Trigonal SnGe3O6 from first principles

This crystal was modelled from Sn2O3 (R-3) by replacing 75% of the Sn by Ge in an ordered pattern.

Structure relaxed by r2SCAN+rVV10 in the program VASP. Also run on that structure: the hybrid HSE06 (VASP). Relaxed separately: rev-vdW-DF2 (VASP).

Computing times, on virtual CPUs of a shared Intel Xeon server
Method | k-points | One run
r2SCAN+rVV10 (VASP) | 6×6×6 | 4.5 min on 2 CPUs
rev-vdW-DF2 (VASP) | 6×6×6 | 4.1 min on 1 CPU
r2SCANh (VASP) | 3×3×3 | 6.8 min on 8 CPUs
HSE06 (VASP) | 4×4×4 | 13 min on 16 CPUs
One run is the wall time to compute the 10-atom cell from scratch, at fixed geometry with those k-points, plus any analysis of its bands, orbitals and charges, which differs between methods. Semilocal runs correct the energies, forces and stresses of r2SCANh (VASP) for a coarse k-mesh, and a single run's time leaves them out.

Optical values are for the mean permittivity over polarisations, from direct transitions, broadened by 0.1 eV or more, and lack excitons, local fields and phonons. They have a k-mesh of their own (8×8×8), which can leave them a few per cent off. For HSE06 they come from the transitions of r2SCAN+rVV10, all moved by the difference between the direct gaps, which can jump by a few tenths of an eV where that gap changes its k-point or its bands. The onset of absorption is not the band gap. In tests on known crystals, it was typically 23% too low in PBEsol and 8% too low in r2SCAN, but 9% too high with the hybrid HSE06. In tests on transparent crystals, the index at 589 nm was typically 11% too high in PBEsol and 6% too high in r2SCAN, and 3 or 4% off with the hybrid HSE06.

The crystal is trigonal (R3). Its primitive cell in extended XYZ format, in Å:
10
Lattice="-5.0425 0 0 2.5212 -4.3669 0 2.5212 1.4556 6.4261" pbc="T T T"
O 1.719 -2.809 5.353
O -1.719 0.092 1.075
O 1.75 -0.084 5.353
O -1.582 -2.924 1.075
O -0.948 -1.473 5.353
O 0.78 -1.535 1.075
Ge 0 -2.911 4.377
Ge 0 0 2.044
Ge 0 -2.911 0.005
Sn 0 0 6.417

Sn has 6 O at 2.05 Å.

Property | r2SCAN+rVV10 | HSE06 | rev-vdW-DF2
Band gap (eV) | 3.20 | 3.89 | 2.94
Formation energy (eV/atom) | −1.598 | n/a | −1.559
Volume per atom (Å³) | 14.15 | n/a | 14.66
Onset of strong absorption (10 per μm), in eV | 3.68 | 4.31 | 3.26
Reflectance at 589 nm (%) | 13.5 | 12.1 | 15.9
Refractive index at 589 nm | 2.16 | 2.06 | 2.32

In r2SCAN+rVV10 the gap is indirect; the valence edge is mainly O p and Ge s.

At 0 K, rev-vdW-DF2 finds no imaginary vibration at the zone centre. Its r2SCAN+rVV10 energy of mixing from Sn2O3 and Ge2O3 in the R-3 structure is +65 meV/atom.